Relaxed structures: WTe2

In a sheet of WTe2, a fraction x of the Te atoms was replaced by Se. Every composition used one cell of 12 atoms with 8 of these sites, and the atoms and the in-plane lattice relaxed.

A sheet of WTe2, relaxed in LDA (Quantum ESPRESSO):
12
Lattice="0 -6.8861 0 6.1918 3.4431 0 0 0 17.1789" pbc="T T F"
Te 0.875 -3.443 6.507
Te 0.875 0 6.507
Te 4.014 -1.722 7.127
Te 4.014 1.722 7.127
W 0.271 -5.165 8.487
W 0.271 -1.722 8.487
W 2.474 -3.443 8.694
W 2.474 0 8.694
Te 4.922 -3.443 10.054
Te 4.922 0 10.054
Te 1.87 -5.165 10.673
Te 1.87 -1.722 10.673

A sheet of W4Te5Se3, relaxed in LDA (Quantum ESPRESSO):
12
Lattice="0.0021 -6.7063 0 6.0924 3.3512 0 0 0 17.0751" pbc="T T F"
Te 0.85 -3.356 6.45
Se 0.864 0.001 6.733
Te 3.952 -1.7 7.027
Te 3.961 1.699 7.013
W 0.24 -5.027 8.467
W 0.244 -1.684 8.466
W 2.426 -3.367 8.666
W 2.472 0.012 8.656
Se 4.855 0.006 9.817
Te 4.841 -3.361 10.078
Se 1.844 -5.037 10.418
Te 1.848 -1.667 10.66

A sheet of WTeSe, relaxed in LDA (Quantum ESPRESSO):
12
Lattice="-0.0029 -6.6132 0 6.0889 3.3093 0 0 0 17.0379" pbc="T T F"
Te 0.852 -3.301 6.405
Se 0.857 -0.003 6.648
Te 3.963 -1.657 6.989
Se 3.959 1.663 7.231
W 0.264 -4.971 8.417
W 0.234 -1.643 8.418
W 2.449 -3.326 8.605
W 2.455 0.019 8.603
Te 4.815 -3.293 10.095
Te 4.824 -0.009 10.084
Se 1.84 -1.651 10.346
Se 1.843 -4.961 10.386

A sheet of W4TeSe7, relaxed in LDA (Quantum ESPRESSO):
12
Lattice="0 -6.5058 0 5.9057 3.2529 0 0 0 16.9263" pbc="T T F"
Se 0.817 -3.26 6.625
Se 0.817 0.007 6.625
Te 3.82 1.626 6.851
Se 3.823 -1.626 7.099
W 0.182 -4.879 8.41
W 0.211 -1.626 8.4
W 2.411 -3.241 8.575
W 2.411 -0.012 8.575
Se 4.708 -3.263 9.839
Se 4.708 0.01 9.839
Se 1.805 -4.879 10.348
Se 1.802 -1.626 10.371

A sheet of WSe2, relaxed in LDA (Quantum ESPRESSO):
12
Lattice="0 -6.4702 0 5.8325 3.2351 0 0 0 16.8891" pbc="T T F"
Se 0.798 -3.235 6.574
Se 0.798 0 6.574
Se 3.762 -1.618 7.05
Se 3.762 1.618 7.05
W 0.181 -4.853 8.366
W 0.181 -1.618 8.366
W 2.404 -3.235 8.523
W 2.404 0 8.523
Se 4.655 -3.235 9.839
Se 4.655 0 9.839
Se 1.787 -4.853 10.315
Se 1.787 -1.618 10.315
